Relaxed structures: MgZnO2

In MgZnO2, every Zn atom was replaced by Mn or Sn. Each began in the structure of MgZnO2, and the atoms and the lattice relaxed within its symmetry.

MgSnO2 (P3m1), unstable to distortion according to a learned potential, relaxed in PBEsol (VASP):
{"group": "P3m1", "cell": {"a": 3.268, "c": 18.941}, "sites": [["Mg", "1a", 0, 0, 0.5287], ["Mg", "1b", "1/3", "2/3", 0.8034], ["Mg", "1c", "2/3", "1/3", 0.6662], ["O", "1a", 0, 0, 0.1107], ["O", "1a", 0, 0, 0.6347], ["O", "1b", "1/3", "2/3", 0.4988], ["O", "1b", "1/3", "2/3", 0.9094], ["O", "1c", "2/3", "1/3", 0.3066], ["O", "1c", "2/3", "1/3", 0.7722], ["Sn", "1a", 0, 0, 0.9755], ["Sn", "1b", "1/3", "2/3", 0.3702], ["Sn", "1c", "2/3", "1/3", 0.1735]]}

MgSnO2 (P3m1), held on the lattice of MgZnO2, relaxed in PBEsol (VASP):
{"group": "P3m1", "cell": {"a": 3.23, "c": 15.777}, "sites": [["Mg", "1a", 0, 0, 0.5256], ["Mg", "1b", "1/3", "2/3", 0.7882], ["Mg", "1c", "2/3", "1/3", 0.6585], ["O", "1a", 0, 0, 0.0983], ["O", "1a", 0, 0, 0.6471], ["O", "1b", "1/3", "2/3", 0.5208], ["O", "1b", "1/3", "2/3", 0.9082], ["O", "1c", "2/3", "1/3", 0.3052], ["O", "1c", "2/3", "1/3", 0.7793], ["Sn", "1a", 0, 0, 0.9682], ["Sn", "1b", "1/3", "2/3", 0.3781], ["Sn", "1c", "2/3", "1/3", 0.1726]]}
